V3Ru2Rh3 (Pbam)

The starting structure is that of Ti3Rh5 (Pbam), with Ti replaced by V, and the Rh on one of its sites replaced by Ru.

Method
VASP relaxed the atoms and the lattice in PBE, with PBE PAW potentials (V_pv, Ru_pv, Rh_pv), a 520 eV cutoff, Gaussian smearing of 0.1 eV and 5×3×7 k-points along the computed cell's own vectors. The spins are collinear and spin–orbit coupling is left out, so no moment has an orbital part. An atom's moment is the part within a sphere round it, so the atoms' moments needn't add up to the cell's.

Computing times, on virtual CPUs of a shared Intel Xeon server
Method | k-points | Work | Runs | Total CPU time
PBE (VASP) | 5×3×7 | 1 cell of 16 atoms, relaxed | 9 | 3.6 h
A total includes any relaxation, mostly from another method's geometry, and further runs for band edges, spin states, other properties or references, whose cells and meshes can differ.

The PBE formation energy is against the pure elements, each relaxed by the same method, and has no fitted corrections. In a test on known compounds, such values lay typically 0.05 eV per atom from measured enthalpies, and over 0.18 in one case of ten. It doesn't show whether the crystal is stable against other compounds.

Structure
The crystal is orthorhombic (Pbam). Its 16-atom cell in POSCAR format:
V3Ru2Rh3
1.0
5.3514 0 0
0 10.4551 0
0 0 3.9467
V Ru Rh
6 4 6
Direct
0 0 0
0.5 0.5 0
0.308 0.1432 0.5
0.692 0.8568 0.5
0.808 0.3568 0.5
0.192 0.6432 0.5
0.0668 0.2355 0
0.9332 0.7645 0
0.5668 0.2645 0
0.4332 0.7355 0
0 0.5 0
0.5 0 0
0.2857 0.3905 0.5
0.7143 0.6095 0.5
0.7857 0.1095 0.5
0.2143 0.8905 0.5

Spin moments in μB, in the same order of atoms:
PBE: 0.00 0.00 0.00 0.00 0.00 0.00 0.00 0.00 0.00 0.00 0.00 0.00 0.00 0.00 0.00 0.00

Results
Net spin moment of the 16-atom cell: PBE gives 0.00 μB
Formation energy: PBE gives −0.291 eV/atom
Volume: PBE gives 13.80 Å³ per atom

In PBE the state given has no atom with a moment of 0.1 μB or more, and no gap or one of under 0.1 eV. Its spins started with sizes of 2.5 μB on V. The crystal was first relaxed from a start with parallel spins, and two other patterns of signs were then tried at that geometry. Both ended with much the same moments as the first. An order that wasn't tried may lie lower. The relaxation kept the symmetry of the atoms and their starting spins. Any distortions of under 0.02 Å were then averaged out.